Relaxed structures: FeCoSi4

Films of FeCoSi4 with (11-20) faces were cut to different thicknesses. Each has the bulk's composition, and bare surfaces. Indices refer to the conventional cell of the ordered crystal (R-3m). On the cubic axes of the simpler crystal in which Fe and Co aren't told apart, (11-20) is of the type {110}. The in-plane lattice was held at the bulk's, and all atoms relaxed.

The (11-20) surface of FeCoSi4 (R-3m), 3.8 Å film, relaxed in PBE (doubtful):
12
Lattice="6.5745 -0.0001 0 -2.1988 6.2077 0 0 0 14.9011" pbc="T T F"
Fe 3.287 0 6.411
Co -1.099 3.104 6.427
Si 5.511 0.763 6.589
Si -1.136 5.445 6.589
Si 3.292 2.33 6.655
Si 1.084 3.878 6.655
Si 2.183 0.774 8.246
Si 2.192 5.434 8.246
Si -0.036 2.341 8.312
Si 4.412 3.867 8.312
Co 0 0 8.474
Fe 2.188 3.104 8.49

The (11-20) surface of FeCoSi4 (R-3m), 5.7 Å film, relaxed in PBE (doubtful):
18
Lattice="6.5745 -0.0001 0 -2.1988 6.2077 0 0 0 16.8021" pbc="T T F"
Fe 3.287 0 6.436
Co -1.099 3.104 6.5
Si 5.452 0.78 6.577
Si 3.327 2.277 6.633
Si 1.049 3.931 6.633
Si -1.076 5.427 6.577
Co 0 0 8.401
Si 2.226 0.739 8.401
Si -0.017 2.324 8.401
Fe 2.188 3.104 8.401
Si 4.392 3.884 8.401
Si 2.15 5.469 8.401
Si 5.452 0.78 10.225
Si 3.327 2.277 10.169
Si 1.049 3.931 10.169
Si -1.076 5.427 10.225
Co -1.099 3.104 10.302
Fe 3.287 0 10.367

The (11-20) surface of FeCoSi4 (R-3m), 7.6 Å film, relaxed in PBE (doubtful):
24
Lattice="6.5745 -0.0001 0 -2.1988 6.2077 0 0 0 18.7032" pbc="T T F"
Fe 3.287 0 6.378
Co -1.099 3.104 6.456
Si 5.481 0.771 6.551
Si 3.314 2.3 6.63
Si 1.062 3.908 6.63
Si -1.105 5.437 6.551
Si 2.212 0.749 8.317
Si 2.164 5.459 8.317
Co 0 0 8.434
Si -0.015 2.326 8.363
Fe 2.188 3.104 8.449
Si 4.391 3.882 8.363
Fe 3.287 0 10.255
Si 5.49 0.778 10.34
Co -1.099 3.104 10.269
Si -1.115 5.43 10.34
Si 3.263 2.355 10.386
Si 1.112 3.852 10.386
Si 2.162 0.804 12.074
Si 2.214 5.404 12.074
Co 0 0 12.247
Si -0.006 2.333 12.152
Si 4.382 3.875 12.152
Fe 2.188 3.104 12.325
